Relaxed structures: Bi2O2Se

In Bi2O2Se, every Bi atom was replaced by Sc or Ga. Each began in the structure of Bi2O2Se, and the atoms and the lattice relaxed within its symmetry.

Sc2O2Se (I4/mmm), unstable to distortion according to a learned potential, relaxed in PBE (VASP):
{"group": "I4/mmm", "cell": {"a": 3.634, "c": 11.415}, "sites": [["O", "4d", 0, 0.5, 0.25], ["Sc", "4e", 0, 0, 0.3395], ["Se", "2a", 0, 0, 0]]}

Ga2O2Se (I4/mmm), unstable to distortion according to a learned potential, relaxed in PBE (VASP):
{"group": "I4/mmm", "cell": {"a": 3.577, "c": 10.895}, "sites": [["Ga", "4e", 0, 0, 0.3358], ["O", "4d", 0, 0.5, 0.25], ["Se", "2a", 0, 0, 0]]}
